Relaxed structures: Al3Ga3N4As2

Biaxial strain was applied to Al3Ga3N4As2 in the (0001) plane. Positive strain is tensile. Indices refer to the conventional cell of the ordered crystal (P3m1). The atoms and the rest of the lattice relaxed, so that the only stress is the imposed one.

Al3Ga3N4As2 (P3m1), +0.8% biaxial strain in the (0001) plane, relaxed in PBEsol (Quantum ESPRESSO):
{"group": "P3m1", "cell": {"a": 3.414, "c": 17.057}, "sites": [["Al", "1b", "1/3", "2/3", 0.0145], ["Al", "1c", "2/3", "1/3", 0.1529], ["Al", "1c", "2/3", "1/3", 0.8757], ["As", "1b", "1/3", "2/3", 0.441], ["As", "1b", "1/3", "2/3", 0.804], ["Ga", "1b", "1/3", "2/3", 0.2957], ["Ga", "1b", "1/3", "2/3", 0.6591], ["Ga", "1c", "2/3", "1/3", 0.5131], ["N", "1b", "1/3", "2/3", 0.1251], ["N", "1c", "2/3", "1/3", 0.2646], ["N", "1c", "2/3", "1/3", 0.6275], ["N", "1c", "2/3", "1/3", 0.9869]]}

Al3Ga3N4As2 (P3m1), +1.6% biaxial strain in the (0001) plane, relaxed in PBEsol (Quantum ESPRESSO):
{"group": "P3m1", "cell": {"a": 3.441, "c": 16.961}, "sites": [["Al", "1b", "1/3", "2/3", 0.0144], ["Al", "1c", "2/3", "1/3", 0.1526], ["Al", "1c", "2/3", "1/3", 0.8756], ["As", "1b", "1/3", "2/3", 0.4414], ["As", "1b", "1/3", "2/3", 0.8044], ["Ga", "1b", "1/3", "2/3", 0.2955], ["Ga", "1b", "1/3", "2/3", 0.6585], ["Ga", "1c", "2/3", "1/3", 0.5125], ["N", "1b", "1/3", "2/3", 0.1255], ["N", "1c", "2/3", "1/3", 0.2648], ["N", "1c", "2/3", "1/3", 0.6276], ["N", "1c", "2/3", "1/3", 0.9873]]}

Al3Ga3N4As2 (P3m1), +2.4% biaxial strain in the (0001) plane, relaxed in PBEsol (Quantum ESPRESSO):
{"group": "P3m1", "cell": {"a": 3.468, "c": 16.87}, "sites": [["Al", "1b", "1/3", "2/3", 0.0143], ["Al", "1c", "2/3", "1/3", 0.1523], ["Al", "1c", "2/3", "1/3", 0.8754], ["As", "1b", "1/3", "2/3", 0.4417], ["As", "1b", "1/3", "2/3", 0.805], ["Ga", "1b", "1/3", "2/3", 0.2951], ["Ga", "1b", "1/3", "2/3", 0.658], ["Ga", "1c", "2/3", "1/3", 0.5119], ["N", "1b", "1/3", "2/3", 0.1257], ["N", "1c", "2/3", "1/3", 0.2648], ["N", "1c", "2/3", "1/3", 0.6278], ["N", "1c", "2/3", "1/3", 0.9878]]}

Al3Ga3N4As2 (P3m1), +2.4% biaxial strain in the (0001) plane, other dimensions held, relaxed in PBEsol (Quantum ESPRESSO):
{"group": "P3m1", "cell": {"a": 3.468, "c": 17.143}, "sites": [["Al", "1b", "1/3", "2/3", 0.0146], ["Al", "1c", "2/3", "1/3", 0.1529], ["Al", "1c", "2/3", "1/3", 0.8754], ["As", "1b", "1/3", "2/3", 0.442], ["As", "1b", "1/3", "2/3", 0.8049], ["Ga", "1b", "1/3", "2/3", 0.2955], ["Ga", "1b", "1/3", "2/3", 0.6586], ["Ga", "1c", "2/3", "1/3", 0.5127], ["N", "1b", "1/3", "2/3", 0.125], ["N", "1c", "2/3", "1/3", 0.2644], ["N", "1c", "2/3", "1/3", 0.6273], ["N", "1c", "2/3", "1/3", 0.9867]]}
